Relaxed structures: ScGaBr6

In ScGaBr6, every Ga atom was replaced by Al or In. Each began in the structure of ScGaBr6, and the atoms and the lattice relaxed within its symmetry.

ScGaBr6 (Fm-3m), unstable to distortion according to a learned potential, relaxed in HSE06 (VASP):
{"group": "Fm-3m", "cell": {"a": 10.35}, "sites": [["Br", "24e", 0, 0, 0.2552], ["Ga", "4b", 0, 0, 0.5], ["Sc", "4a", 0, 0, 0]]}

ScGaBr6 (Fm-3m), unstable to distortion according to a learned potential, relaxed in MS2 (GPAW):
{"group": "Fm-3m", "cell": {"a": 10.357}, "sites": [["Br", "24e", 0, 0, 0.2551], ["Ga", "4b", 0, 0, 0.5], ["Sc", "4a", 0, 0, 0]]}

ScAlBr6 (Fm-3m), unstable to distortion according to a learned potential, relaxed in PBEsol (Quantum ESPRESSO):
{"group": "Fm-3m", "cell": {"a": 10.201}, "sites": [["Al", "4b", 0, 0, 0.5], ["Br", "24e", 0, 0, 0.2563], ["Sc", "4a", 0, 0, 0]]}

ScAlBr6 (Fm-3m), unstable to distortion according to a learned potential, relaxed in r2SCAN (VASP):
{"group": "Fm-3m", "cell": {"a": 10.274}, "sites": [["Al", "4b", 0, 0, 0.5], ["Br", "24e", 0, 0, 0.2571], ["Sc", "4a", 0, 0, 0]]}

ScInBr6 (Fm-3m), unstable to distortion according to a learned potential, relaxed in PBEsol (Quantum ESPRESSO):
{"group": "Fm-3m", "cell": {"a": 10.566}, "sites": [["Br", "24e", 0, 0, 0.2477], ["In", "4b", 0, 0, 0.5], ["Sc", "4a", 0, 0, 0]]}

ScInBr6 (Fm-3m), unstable to distortion according to a learned potential, relaxed in r2SCAN (VASP):
{"group": "Fm-3m", "cell": {"a": 10.641}, "sites": [["Br", "24e", 0, 0, 0.2485], ["In", "4b", 0, 0, 0.5], ["Sc", "4a", 0, 0, 0]]}

ScInBr6 (Fm-3m), unstable to distortion according to a learned potential, relaxed in MS2 (GPAW):
{"group": "Fm-3m", "cell": {"a": 10.625}, "sites": [["Br", "24e", 0, 0, 0.2486], ["In", "4b", 0, 0, 0.5], ["Sc", "4a", 0, 0, 0]]}

ScAlBr6 (Fm-3m), held on the lattice of ScGaBr6, relaxed in HSE06 (VASP):
{"group": "Fm-3m", "cell": {"a": 10.35}, "sites": [["Al", "4b", 0, 0, 0.5], ["Br", "24e", 0, 0, 0.2572], ["Sc", "4a", 0, 0, 0]]}

ScAlBr6 (Fm-3m), held on the lattice of ScGaBr6, relaxed in PBEsol (Quantum ESPRESSO):
{"group": "Fm-3m", "cell": {"a": 10.281}, "sites": [["Al", "4b", 0, 0, 0.5], ["Br", "24e", 0, 0, 0.2564], ["Sc", "4a", 0, 0, 0]]}

ScAlBr6 (Fm-3m), held on the lattice of ScGaBr6, relaxed in r2SCAN (VASP):
{"group": "Fm-3m", "cell": {"a": 10.354}, "sites": [["Al", "4b", 0, 0, 0.5], ["Br", "24e", 0, 0, 0.2572], ["Sc", "4a", 0, 0, 0]]}

ScAlBr6 (Fm-3m), held on the lattice of ScGaBr6, relaxed in MS2 (GPAW):
{"group": "Fm-3m", "cell": {"a": 10.357}, "sites": [["Al", "4b", 0, 0, 0.5], ["Br", "24e", 0, 0, 0.2571], ["Sc", "4a", 0, 0, 0]]}
